Crystal record: VPtSe3Te (C2/m)

The starting structure is that of PtSe2 (P-3m1), with 1/2 of the Pt replaced by V and 1/4 of the Se replaced by Te in one ordered arrangement.

Structure relaxed by rev-vdW-DF2 in the program VASP. Also run on that structure: LDA (GPAW). Relaxed separately: r2SCAN+rVV10 (VASP).

Computing times, on virtual CPUs of a shared Intel Xeon server
Method | k-points | One run
rev-vdW-DF2 (VASP) | 5×5×5 | not given
LDA (GPAW) | 5×5×5 | 3.8 min on 8 CPUs
r2SCAN+rVV10 (VASP) | 5×5×5 | not given
HSE06 (VASP) | 3×3×3 | not given
PBEsol+DMFT (w2dynamics) | 6×6×6 | not given
One run is the wall time to compute the 12-atom cell from scratch, at fixed geometry with those k-points, plus any analysis of its bands, orbitals and charges, which differs between methods. DMFT's k-points and times are for primitive cells, which can have fewer atoms, and one run covers its bands and all the iterations of its loop.

A machine-learned potential finds that this structure, once disturbed, distorts and gains at least 30 meV per atom. The density of states is a broadened average over interpolated bands, and can be 20% or more from the value at the Fermi level itself. The spins were started parallel, and another order may lie lower.

The crystal is monoclinic (C2/m). Its primitive cell in fractional coordinates:
a, b, c = 6.742, 6.742, 6.449 Å; α, β, γ = 90.5°, 90.5°, 65.1°
V 0.5 0 0
V 0 0.5 0
Se 0.3774 0.3774 0.8452
Se 0.6226 0.6226 0.1548
Se 0.6122 0.1289 0.3305
Se 0.8711 0.3878 0.6695
Se 0.1289 0.6122 0.3305
Se 0.3878 0.8711 0.6695
Te 0.8946 0.8946 0.823
Te 0.1054 0.1054 0.177
Pt 0.7516 0.7516 0.4871
Pt 0.2484 0.2484 0.5129

Method | Formation energy (eV/atom) | Spin moment per atom (μB) | Volume per atom (Å³) | Density of states within 0.4 eV of E_F (states/eV per atom)
rev-vdW-DF2 | −0.393 | 0.21 | 22.15 | 0.57
r2SCAN+rVV10 | −0.519 | 0.23 | 22.44 | 0.47
LDA | n/a | 0.21 | n/a | 0.62

It has no band gap in rev-vdW-DF2, and the states at the Fermi level are mainly V d and Se p. Dynamical mean-field theory (PBEsol+DMFT in w2dynamics; U = 4.9 eV and J = 0.64 eV on V d; a static U of 3 eV on Se p and 2 eV on Te p) describes the paramagnet at 600 K. Such results depend on U and J, and some true Mott insulators stay metals. The paramagnet is a metal whose quasiparticles are damped, so its mass enhancement is rough. It has a mass enhancement of 2.8 and unscreened d moments of up to 1.5 μB.